Crystal record: Ca2Au3Sb3O8 (R32)

Ca2Au3Sb3O8 was derived from Ba2Au3Bi3O8 (R32; itself made from SrPd3O4 by substitution) by replacing Bi by Sb, then replacing Ba by Sr, then replacing Sr by Ca.

Structure relaxed by PBE in the program VASP. Relaxed separately: the machine-learned potential SevenNet-l3i5.

Computing times, on virtual CPUs of a shared server
Method | k-points | One run
PBE (VASP) | 5×5×5 | 3 min on 2 CPUs
r2SCAN (VASP) | 5×5×5 | 4.2 min on 4 CPUs
SevenNet-l3i5 | n/a | 1.1 s on 1 CPU
One run is the wall time to compute the 16-atom cell from scratch, at fixed geometry with those k-points, plus any analysis of its bands, orbitals and charges, which differs between methods.

A machine-learned potential finds that this structure, once disturbed, distorts and gains at least 214 meV per atom. The density of states is a broadened average over interpolated bands, and can be 20% or more from the value at the Fermi level itself. The k-mesh alone can make changes of about 3% in the density of states, so its trend here is hardly resolved.

The crystal is trigonal (R32). Its primitive cell in fractional coordinates:
a, b, c = 6.257, 6.257, 6.257 Å; α, β, γ = 89.25°, 89.25°, 89.25°
O 0 0 0
O 0 0.4994 0.5006
O 0.4994 0.5006 0
O 0.5006 0 0.4994
O 0.005 0.5 0.995
O 0.5 0.995 0.005
O 0.995 0.005 0.5
O 0.5 0.5 0.5
Ca 0.2763 0.2763 0.2763
Ca 0.7237 0.7237 0.7237
Au 0.2477 0.7523 0.5
Au 0.7523 0.5 0.2477
Au 0.5 0.2477 0.7523
Sb 0.7493 0 0.2507
Sb 0.2507 0.7493 0
Sb 0 0.2507 0.7493

At 0 K, SevenNet-l3i5 finds it unstable, with imaginary vibration at the zone centre (down to 224i cm⁻¹).

Method | Formation energy (eV/atom) | Volume per atom (Å³) | Density of states within 0.4 eV of E_F (states/eV per atom)
PBE | −1.031 | 15.31 | 0.36
SevenNet-l3i5 | −1.002 | 15.17 | n/a

It has no band gap in PBE, and the states at the Fermi level are mainly O p and Au d.